Relaxed structures: MoRh3

One point defect at a time was put into MoRh3: Mo vacancy; Rh vacancy. The perfect cell has 24 atoms. Its lattice was held, and the atoms relaxed.

A neutral Mo vacancy in MoRh3 (P63/mmc), 24-atom cell, relaxed in PBE (GPAW):
{"group": "R32", "cell": {"a": 9.536, "c": 13.12}, "sites": [["Mo", "6c", 0, 0, 0.3301], ["Mo", "9e", 0, 0.334, 0.5], ["Rh", "9d", 0, 0.5013, 0], ["Rh", "9e", 0, 0.8331, 0.5], ["Rh", "18f", 0.0002, 0.5001, 0.3339], ["Rh", "18f", 0.0009, 0.8347, 0.1669]]}

A neutral Rh vacancy in MoRh3 (P63/mmc), 24-atom cell, relaxed in PBE (GPAW):
23
Lattice="5.5055 0 4.3732 -2.7527 4.7679 4.3732 -2.7527 -4.7679 4.3732" pbc="T T T"
Rh -1.364 -0.834 3.311
Rh 1.352 -0.844 3.309
Rh 0.002 1.576 3.294
Rh -1.374 -3.942 5.466
Mo -2.703 -1.59 5.46
Mo 2.703 -1.59 5.473
Rh -1.378 0.797 5.475
Rh 1.378 0.797 5.458
Rh 4.122 0.807 5.452
Rh -2.778 3.177 5.47
Mo 0 3.19 5.466
Mo 0 -3.124 7.611
Rh -1.352 -0.844 7.623
Rh 1.364 -0.834 7.622
Rh -0.002 1.576 7.639
Rh 1.365 3.974 7.643
Rh 2.753 -3.182 7.653
Rh -4.118 -0.794 7.663
Mo -2.752 1.644 7.695
Mo 2.753 1.589 7.653
Rh 0.025 -1.591 9.836
Rh -1.378 0.826 9.84
Rh 1.383 0.807 9.854
